Relaxed structures: SiMo4Ge7

Biaxial strain was applied to SiMo4Ge7 in the (001) plane. Positive strain is tensile. Indices refer to the conventional cell of the ordered crystal (Pm). The atoms and the rest of the lattice relaxed, so that the only stress is the imposed one.

SiMo4Ge7 (Pm), relaxed in r2SCAN (VASP):
{"group": "Pm", "cell": {"a": 6.321, "b": 3.439, "c": 8.565, "beta": 90.15}, "sites": [["Ge", "1a", 0.364, 0, 0.5393], ["Ge", "1a", 0.437, 0, 0.1326], ["Ge", "1a", 0.8652, 0, 0.9598], ["Ge", "1b", 0.0623, 0.5, 0.6277], ["Ge", "1b", 0.1362, 0.5, 0.0401], ["Ge", "1b", 0.5637, 0.5, 0.8685], ["Ge", "1b", 0.638, 0.5, 0.4586], ["Mo", "1a", 0.2504, 0, 0.8281], ["Mo", "1a", 0.7508, 0, 0.6699], ["Mo", "1b", 0.2435, 0.5, 0.3293], ["Mo", "1b", 0.7539, 0.5, 0.1744], ["Si", "1a", 0.935, 0, 0.3718]]}

SiMo4Ge7 (Pm), relaxed in PBEsol (VASP):
{"group": "Pm", "cell": {"a": 6.294, "b": 3.416, "c": 8.539, "beta": 90.16}, "sites": [["Ge", "1a", 0.3634, 0, 0.5399], ["Ge", "1a", 0.439, 0, 0.1339], ["Ge", "1a", 0.8647, 0, 0.9591], ["Ge", "1b", 0.0606, 0.5, 0.6286], ["Ge", "1b", 0.137, 0.5, 0.0407], ["Ge", "1b", 0.562, 0.5, 0.8676], ["Ge", "1b", 0.6383, 0.5, 0.458], ["Mo", "1a", 0.2496, 0, 0.8277], ["Mo", "1a", 0.7499, 0, 0.6703], ["Mo", "1b", 0.2441, 0.5, 0.329], ["Mo", "1b", 0.7548, 0.5, 0.1745], ["Si", "1a", 0.9365, 0, 0.3708]]}

SiMo4Ge7 (Pm), +1.5% biaxial strain in the (001) plane, relaxed in r2SCAN (VASP):
{"group": "Pm", "cell": {"a": 6.415, "b": 3.491, "c": 8.504, "beta": 90.16}, "sites": [["Ge", "1a", 0.365, 0, 0.5387], ["Ge", "1a", 0.4372, 0, 0.1323], ["Ge", "1a", 0.8665, 0, 0.9604], ["Ge", "1b", 0.0617, 0.5, 0.6276], ["Ge", "1b", 0.1351, 0.5, 0.0395], ["Ge", "1b", 0.5634, 0.5, 0.8688], ["Ge", "1b", 0.637, 0.5, 0.4594], ["Mo", "1a", 0.2512, 0, 0.8286], ["Mo", "1a", 0.7516, 0, 0.6694], ["Mo", "1b", 0.2429, 0.5, 0.3297], ["Mo", "1b", 0.7533, 0.5, 0.1737], ["Si", "1a", 0.9351, 0, 0.372]]}

SiMo4Ge7 (Pm), +1.5% biaxial strain in the (001) plane, relaxed in PBEsol (VASP):
{"group": "Pm", "cell": {"a": 6.388, "b": 3.468, "c": 8.475, "beta": 90.17}, "sites": [["Ge", "1a", 0.3643, 0, 0.5393], ["Ge", "1a", 0.4391, 0, 0.1336], ["Ge", "1a", 0.866, 0, 0.9597], ["Ge", "1b", 0.0602, 0.5, 0.6287], ["Ge", "1b", 0.1358, 0.5, 0.04], ["Ge", "1b", 0.5618, 0.5, 0.8678], ["Ge", "1b", 0.6372, 0.5, 0.4587], ["Mo", "1a", 0.2506, 0, 0.8283], ["Mo", "1a", 0.7508, 0, 0.6697], ["Mo", "1b", 0.2434, 0.5, 0.3295], ["Mo", "1b", 0.7541, 0.5, 0.1739], ["Si", "1a", 0.9365, 0, 0.3709]]}

SiMo4Ge7 (Pm), +3% biaxial strain in the (001) plane, relaxed in r2SCAN (VASP):
{"group": "Pm", "cell": {"a": 6.51, "b": 3.543, "c": 8.446, "beta": 90.17}, "sites": [["Ge", "1a", 0.3658, 0, 0.5381], ["Ge", "1a", 0.4378, 0, 0.132], ["Ge", "1a", 0.8677, 0, 0.9609], ["Ge", "1b", 0.0609, 0.5, 0.6275], ["Ge", "1b", 0.134, 0.5, 0.0388], ["Ge", "1b", 0.5629, 0.5, 0.8691], ["Ge", "1b", 0.6359, 0.5, 0.46], ["Mo", "1a", 0.2519, 0, 0.8292], ["Mo", "1a", 0.7522, 0, 0.6688], ["Mo", "1b", 0.2424, 0.5, 0.3302], ["Mo", "1b", 0.753, 0.5, 0.173], ["Si", "1a", 0.9353, 0, 0.3722]]}

SiMo4Ge7 (Pm), +3% biaxial strain in the (001) plane, relaxed in PBEsol (VASP):
{"group": "Pm", "cell": {"a": 6.482, "b": 3.519, "c": 8.414, "beta": 90.18}, "sites": [["Ge", "1a", 0.3653, 0, 0.5386], ["Ge", "1a", 0.4394, 0, 0.1333], ["Ge", "1a", 0.8672, 0, 0.9604], ["Ge", "1b", 0.0597, 0.5, 0.6287], ["Ge", "1b", 0.1347, 0.5, 0.0393], ["Ge", "1b", 0.5615, 0.5, 0.868], ["Ge", "1b", 0.6361, 0.5, 0.4594], ["Mo", "1a", 0.2513, 0, 0.8289], ["Mo", "1a", 0.7516, 0, 0.6691], ["Mo", "1b", 0.2428, 0.5, 0.33], ["Mo", "1b", 0.7537, 0.5, 0.1732], ["Si", "1a", 0.9367, 0, 0.3711]]}

SiMo4Ge7 (Pm), +4.5% biaxial strain in the (001) plane, relaxed in r2SCAN (VASP):
{"group": "Pm", "cell": {"a": 6.604, "b": 3.595, "c": 8.39, "beta": 90.17}, "sites": [["Ge", "1a", 0.3668, 0, 0.5376], ["Ge", "1a", 0.4382, 0, 0.1317], ["Ge", "1a", 0.8689, 0, 0.9614], ["Ge", "1b", 0.0601, 0.5, 0.6275], ["Ge", "1b", 0.133, 0.5, 0.0383], ["Ge", "1b", 0.5625, 0.5, 0.8694], ["Ge", "1b", 0.6348, 0.5, 0.4606], ["Mo", "1a", 0.2524, 0, 0.8299], ["Mo", "1a", 0.7527, 0, 0.6681], ["Mo", "1b", 0.242, 0.5, 0.3309], ["Mo", "1b", 0.7529, 0.5, 0.1722], ["Si", "1a", 0.9357, 0, 0.3724]]}

SiMo4Ge7 (Pm), +4.5% biaxial strain in the (001) plane, relaxed in PBEsol (VASP):
{"group": "Pm", "cell": {"a": 6.577, "b": 3.57, "c": 8.355, "beta": 90.19}, "sites": [["Ge", "1a", 0.3663, 0, 0.5381], ["Ge", "1a", 0.4398, 0, 0.133], ["Ge", "1a", 0.8684, 0, 0.9609], ["Ge", "1b", 0.0589, 0.5, 0.6286], ["Ge", "1b", 0.1335, 0.5, 0.0386], ["Ge", "1b", 0.5611, 0.5, 0.8682], ["Ge", "1b", 0.635, 0.5, 0.4601], ["Mo", "1a", 0.2519, 0, 0.8296], ["Mo", "1a", 0.7522, 0, 0.6684], ["Mo", "1b", 0.2423, 0.5, 0.3307], ["Mo", "1b", 0.7535, 0.5, 0.1724], ["Si", "1a", 0.9371, 0, 0.3713]]}

SiMo4Ge7 (Pm), +4.5% biaxial strain in the (001) plane, other dimensions held, relaxed in r2SCAN (VASP):
{"group": "Pm", "cell": {"a": 6.604, "b": 3.595, "c": 8.563, "beta": 90.16}, "sites": [["Ge", "1a", 0.3657, 0, 0.5382], ["Ge", "1a", 0.4376, 0, 0.1325], ["Ge", "1a", 0.8676, 0, 0.9608], ["Ge", "1b", 0.0609, 0.5, 0.628], ["Ge", "1b", 0.134, 0.5, 0.0391], ["Ge", "1b", 0.5627, 0.5, 0.8685], ["Ge", "1b", 0.6365, 0.5, 0.4599], ["Mo", "1a", 0.2518, 0, 0.8299], ["Mo", "1a", 0.7523, 0, 0.6681], ["Mo", "1b", 0.2422, 0.5, 0.3309], ["Mo", "1b", 0.7533, 0.5, 0.1726], ["Si", "1a", 0.9353, 0, 0.3715]]}

SiMo4Ge7 (Pm), +4.5% biaxial strain in the (001) plane, other dimensions held, relaxed in PBEsol (VASP):
{"group": "Pm", "cell": {"a": 6.577, "b": 3.57, "c": 8.539, "beta": 90.17}, "sites": [["Ge", "1a", 0.365, 0, 0.5387], ["Ge", "1a", 0.4395, 0, 0.1339], ["Ge", "1a", 0.8668, 0, 0.9603], ["Ge", "1b", 0.0595, 0.5, 0.6292], ["Ge", "1b", 0.1348, 0.5, 0.0395], ["Ge", "1b", 0.5611, 0.5, 0.8671], ["Ge", "1b", 0.6368, 0.5, 0.4594], ["Mo", "1a", 0.2511, 0, 0.8294], ["Mo", "1a", 0.7516, 0, 0.6686], ["Mo", "1b", 0.2426, 0.5, 0.3306], ["Mo", "1b", 0.7541, 0.5, 0.173], ["Si", "1a", 0.937, 0, 0.3704]]}
